Relaxed structures: TiMoWO9

In TiMoWO9, a fraction x of the Ti atoms was replaced by Hf. Every composition used one cell of 24 atoms with 2 of these sites, and the atoms and the lattice relaxed.

TiMoWO9 (P4mm), spin-polarized, relaxed in HSE06:
{"group": "P4mm", "cell": {"a": 3.773, "c": 11.808}, "sites": [["Mo", "1b", 0.5, 0.5, 0.5145], ["O", "1b", 0.5, 0.5, 0.0032], ["O", "1b", 0.5, 0.5, 0.3251], ["O", "1b", 0.5, 0.5, 0.6574], ["O", "2c", 0, 0.5, 0.1608], ["O", "2c", 0, 0.5, 0.4936], ["O", "2c", 0, 0.5, 0.8307], ["Ti", "1b", 0.5, 0.5, 0.8522], ["W", "1b", 0.5, 0.5, 0.1773]]}

HfTiMo2W2O18 (I4mm), spin-polarized, unstable to distortion according to a learned potential, relaxed in PBEsol:
{"group": "I4mm", "cell": {"a": 5.407, "c": 23.587}, "sites": [["Hf", "2a", 0, 0, 0.4216], ["Mo", "2a", 0, 0, 0.2531], ["Mo", "2a", 0, 0, 0.7543], ["O", "2a", 0, 0, 0.0058], ["O", "2a", 0, 0, 0.1651], ["O", "2a", 0, 0, 0.3272], ["O", "2a", 0, 0, 0.5065], ["O", "2a", 0, 0, 0.6649], ["O", "2a", 0, 0, 0.8271], ["O", "8c", 0.2391, 0.2391, 0.9114], ["O", "8c", 0.2495, 0.2495, 0.2461], ["O", "8c", 0.2496, 0.2496, 0.0854], ["Ti", "2a", 0, 0, 0.9276], ["W", "2a", 0, 0, 0.0876], ["W", "2a", 0, 0, 0.5874]]}

HfTiMo2W2O18 (I4mm), spin-polarized, unstable to distortion according to a learned potential, relaxed in HSE06 (doubtful):
{"group": "I4mm", "cell": {"a": 5.314, "c": 24.719}, "sites": [["Hf", "2a", 0, 0, 0.4082], ["Mo", "2a", 0, 0, 0.2508], ["Mo", "2a", 0, 0, 0.7577], ["O", "2a", 0, 0, 0.0141], ["O", "2a", 0, 0, 0.1645], ["O", "2a", 0, 0, 0.3217], ["O", "2a", 0, 0, 0.5008], ["O", "2a", 0, 0, 0.6611], ["O", "2a", 0, 0, 0.8242], ["O", "8c", 0.2355, 0.2355, 0.9175], ["O", "8c", 0.2451, 0.2451, 0.5871], ["O", "8c", 0.2495, 0.2495, 0.7432], ["Ti", "2a", 0, 0, 0.9423], ["W", "2a", 0, 0, 0.0927], ["W", "2a", 0, 0, 0.5707]]}

HfMoWO9 (P4mm), spin-polarized, relaxed in r2SCAN:
{"group": "P4mm", "cell": {"a": 3.844, "c": 12.051}, "sites": [["Hf", "1a", 0, 0, 0.8554], ["Mo", "1a", 0, 0, 0.5075], ["O", "1a", 0, 0, 0.0203], ["O", "1a", 0, 0, 0.3306], ["O", "1a", 0, 0, 0.6485], ["O", "2c", 0, 0.5, 0.1773], ["O", "2c", 0, 0.5, 0.4892], ["O", "2c", 0, 0.5, 0.8138], ["W", "1a", 0, 0, 0.1768]]}

HfMoWO9 (P4mm), spin-polarized, relaxed in PBEsol:
{"group": "P4mm", "cell": {"a": 3.845, "c": 11.924}, "sites": [["Hf", "1a", 0, 0, 0.8513], ["Mo", "1a", 0, 0, 0.5065], ["O", "1a", 0, 0, 0.0192], ["O", "1a", 0, 0, 0.333], ["O", "1a", 0, 0, 0.6513], ["O", "2c", 0, 0.5, 0.177], ["O", "2c", 0, 0.5, 0.4922], ["O", "2c", 0, 0.5, 0.8114], ["W", "1a", 0, 0, 0.1773]]}

HfMoWO9 (P4mm), spin-polarized, relaxed in HSE06:
{"group": "P4mm", "cell": {"a": 3.819, "c": 12.289}, "sites": [["Hf", "1b", 0.5, 0.5, 0.8642], ["Mo", "1b", 0.5, 0.5, 0.5056], ["O", "1b", 0.5, 0.5, 0.0234], ["O", "1b", 0.5, 0.5, 0.3272], ["O", "1b", 0.5, 0.5, 0.6414], ["O", "2c", 0, 0.5, 0.1777], ["O", "2c", 0, 0.5, 0.485], ["O", "2c", 0, 0.5, 0.8174], ["W", "1b", 0.5, 0.5, 0.1779]]}
